Relaxed structures: NaBa3Ta2O9

One point defect at a time was put into NaBa3Ta2O9: Ba vacancy (site 1 of 2); Na-on-Ba antisite (site 1 of 2). The perfect cell has 30 atoms. Its lattice was held, and the atoms relaxed.

NaBa3Ta2O9 (P-3m1), relaxed in PBEsol+SOC (our DFT code):
{"group": "P-3m1", "cell": {"a": 5.843, "c": 7.274}, "sites": [["Ba", "1b", 0, 0, 0.5], ["Ba", "2d", "1/3", "2/3", 0.1551], ["Na", "1a", 0, 0, 0], ["O", "3f", 0, 0.5, 0.5], ["O", "6i", 0.1764, 0.3527, 0.8124], ["Ta", "2d", "1/3", "2/3", 0.6676]]}

A neutral Ba vacancy (site 1 of 2) in NaBa3Ta2O9 (P-3m1), 30-atom cell, relaxed in r2SCAN (our DFT code):
29
Lattice="5.8807 0 0 -2.9403 5.0928 0 0 0 14.6254" pbc="T T T"
Na 0.035 0.018 0.045
Ba 0.073 3.435 1.079
O 4.258 0.877 1.292
O 1.667 0.96 1.326
O 2.89 3.245 1.292
Ta 3.079 1.776 2.442
O -1.354 2.611 3.539
O 2.931 0.069 3.729
O 1.527 2.5 3.729
Ta 0.196 3.506 4.593
O 1.278 4.131 5.995
Ba 2.834 1.634 6.127
O -0.532 2.224 6.132
O -1.279 3.517 6.132
Na 2.866 5.048 7.317
O 1.619 0.933 8.523
Ba 0.02 3.405 8.551
O 4.358 0.905 8.737
O 2.965 3.318 8.737
Ta 2.934 1.692 9.713
O 1.418 2.504 10.92
O -0.061 5.066 10.92
O 4.366 2.518 11.012
Ba 2.936 5.088 10.991
Ta 0.002 3.394 12.192
O 1.41 4.207 13.18
O 0.026 1.824 13.268
O -1.346 4.2 13.268
Ba 2.963 1.709 13.466

A neutral Ba vacancy (site 1 of 2) in NaBa3Ta2O9 (P-3m1), 30-atom cell, relaxed in PBEsol (VASP):
29
Lattice="5.8471 0 0 -2.9235 5.0637 0 0 0 14.5623" pbc="T T T"
Na 0.033 0.017 0.04
Ba 0.075 3.417 1.056
O 4.206 0.842 1.254
O 1.624 0.936 1.347
O 2.834 3.218 1.254
Ta 3.053 1.76 2.43
O -1.331 2.605 3.497
O 2.922 0.087 3.73
O 1.539 2.484 3.73
Ta 0.182 3.479 4.575
O 1.249 4.095 6.012
Ba 2.803 1.616 6.09
O -0.557 2.192 6.106
O -1.302 3.483 6.106
Na 2.857 5.023 7.277
O 1.648 0.95 8.419
Ba 0.018 3.384 8.502
O 4.39 0.92 8.734
O 2.993 3.339 8.734
Ta 2.921 1.684 9.674
O 1.381 2.472 10.845
O -0.09 5.02 10.845
Ba 2.919 5.059 10.948
O 4.314 2.488 11.022
Ta 0.005 3.376 12.127
O 1.442 4.206 13.078
O 0.063 1.826 13.245
O -1.309 4.202 13.245
Ba 2.945 1.698 13.423

A neutral Ba vacancy (site 1 of 2) in NaBa3Ta2O9 (P-3m1), 30-atom cell, relaxed in PBEsol+SOC (our DFT code):
29
Lattice="5.8433 0 0 -2.9217 5.0605 0 0 0 14.5482" pbc="T T T"
Na 0.036 0.019 0.042
Ba 0.078 3.416 1.058
O 4.214 0.849 1.26
O 1.631 0.939 1.34
O 2.844 3.221 1.26
Ta 3.053 1.761 2.42
O -1.335 2.601 3.506
O 2.918 0.082 3.724
O 1.532 2.482 3.724
Ta 0.183 3.477 4.568
O 1.247 4.092 6.001
Ba 2.802 1.615 6.082
O -0.557 2.197 6.103
O -1.296 3.476 6.103
Na 2.853 5.018 7.272
O 1.641 0.945 8.42
Ba 0.019 3.382 8.502
O 4.378 0.915 8.72
O 2.983 3.33 8.72
Ta 2.919 1.683 9.661
O 1.385 2.474 10.839
O -0.085 5.02 10.839
Ba 2.917 5.056 10.938
O 4.316 2.49 11
Ta 0.005 3.374 12.12
O 1.433 4.199 13.074
O 0.056 1.822 13.224
O -1.314 4.195 13.224
Ba 2.944 1.697 13.407

A neutral Na-on-Ba antisite (site 1 of 2) in NaBa3Ta2O9 (P-3m1), 30-atom cell, relaxed in r2SCAN (our DFT code):
{"group": "P-3m1", "cell": {"a": 5.881, "c": 14.625}, "sites": [["Ba", "1b", 0, 0, 0.5], ["Ba", "2d", "1/3", "2/3", 0.3268], ["Ba", "2d", "1/3", "2/3", 0.8305], ["Na", "1a", 0, 0, 0], ["Na", "2c", 0, 0, 0.2477], ["O", "3e", 0, 0.5, 0], ["O", "3f", 0, 0.5, 0.5], ["O", "6i", 0.1772, 0.3543, 0.656], ["O", "6i", 0.1799, 0.3597, 0.1565], ["Ta", "2d", "1/3", "2/3", 0.0803], ["Ta", "2d", "1/3", "2/3", 0.5844]]}

A neutral Na-on-Ba antisite (site 1 of 2) in NaBa3Ta2O9 (P-3m1), 30-atom cell, relaxed in PBEsol (VASP):
{"group": "P-3m1", "cell": {"a": 5.847, "c": 14.562}, "sites": [["Ba", "1b", 0, 0, 0.5], ["Ba", "2d", "1/3", "2/3", 0.3259], ["Ba", "2d", "1/3", "2/3", 0.8298], ["Na", "1a", 0, 0, 0], ["Na", "2c", 0, 0, 0.2481], ["O", "3e", 0, 0.5, 0], ["O", "3f", 0, 0.5, 0.5], ["O", "6i", 0.176, 0.3521, 0.6564], ["O", "6i", 0.1793, 0.3586, 0.1577], ["Ta", "2d", "1/3", "2/3", 0.08], ["Ta", "2d", "1/3", "2/3", 0.5838]]}

A neutral Na-on-Ba antisite (site 1 of 2) in NaBa3Ta2O9 (P-3m1), 30-atom cell, relaxed in PBEsol+SOC (our DFT code):
{"group": "P-3m1", "cell": {"a": 5.843, "c": 14.548}, "sites": [["Ba", "1b", 0, 0, 0.5], ["Ba", "2d", "1/3", "2/3", 0.3262], ["Ba", "2d", "1/3", "2/3", 0.8302], ["Na", "1a", 0, 0, 0], ["Na", "2c", 0, 0, 0.248], ["O", "3e", 0, 0.5, 0], ["O", "3f", 0, 0.5, 0.5], ["O", "6i", 0.1762, 0.3524, 0.6563], ["O", "6i", 0.1794, 0.3587, 0.1575], ["Ta", "2d", "1/3", "2/3", 0.0803], ["Ta", "2d", "1/3", "2/3", 0.584]]}
